Computed properties of Rb2PbBr2I2 (I4/mmm)

Rb2PbBr2I2 was derived from Rb2GeBr2I2 (I4/mmm) by replacing Ge by Pb.

We optimised the atoms and lattice with plane-wave r2SCAN in VASP, keeping the symmetry. For comparison we relaxed it with the hybrid HSE06 (VASP) and PBEsol (VASP).

Computing times, on virtual CPUs of a shared Intel Xeon server
Method | k-points | One run
r2SCAN (VASP) | 5×5×5 | not given
r2SCAN (GPAW) | 5×5×5 | 15 min on 8 CPUs
PBEsol (VASP) | 5×5×5 | not given
LAK (VASP) | 5×5×5 | not given
HSE06 (VASP) | 3×3×3 | not given
HSEsol (VASP) | 3×3×3 | not given
One run is the wall time to compute the 7-atom cell from scratch, at fixed geometry with those k-points, plus any analysis of its bands, orbitals and charges, which differs between methods. Semilocal runs correct the energies, forces and stresses of HSE06 (VASP) and HSEsol (VASP) for a coarse k-mesh, and a single run's time leaves them out.

A machine-learned potential finds that this structure, once disturbed, distorts and gains at least 18 meV per atom. Spin-orbit coupling is left out of the properties listed below, though the crystal holds I and Pb. The formation energy's elemental references include the Br2 molecule and the I2 molecule. The HSE06 k-mesh is coarse, which can put its gap about 0.05 eV off.

Tetragonal, I4/mmm (No. 139), with a = 5.876 Å, c = 18.640 Å
Pb 2a (0, 0, 0)
Br 4c (0, 1/2, 0)
Rb 4e (0, 0, 0.3674)
I 4e (0, 0, 0.1717)

Pb has 4 Br at 2.94 and 2 I at 3.20 Å.

Property | Method and value
Band gap (eV) | r2SCAN gives 2.46, HSE06 gives 2.75, PBEsol gives 1.91
Formation energy (eV/atom) | r2SCAN gives −1.571, HSE06 gives −1.431, PBEsol gives −1.386
Volume per atom (Å³) | r2SCAN gives 45.97, HSE06 gives 46.77, PBEsol gives 44.35
Bulk modulus (GPa) | r2SCAN gives 14
Harmonic-mean electron mass (m_e) | r2SCAN gives 0.269, HSE06 gives 0.263, PBEsol gives 0.237
Harmonic-mean hole mass (m_e) | r2SCAN gives 0.36, HSE06 gives 0.34, PBEsol gives 0.29

In r2SCAN the gap is direct; the valence edge is mainly Br p, Pb s and I p; the conduction edge is mainly Pb p.

At 0 K, PBEsol finds a vibration that is very soft or unstable, though vdW-DF3-opt2 in the program Quantum ESPRESSO finds no imaginary vibration at the zone centre.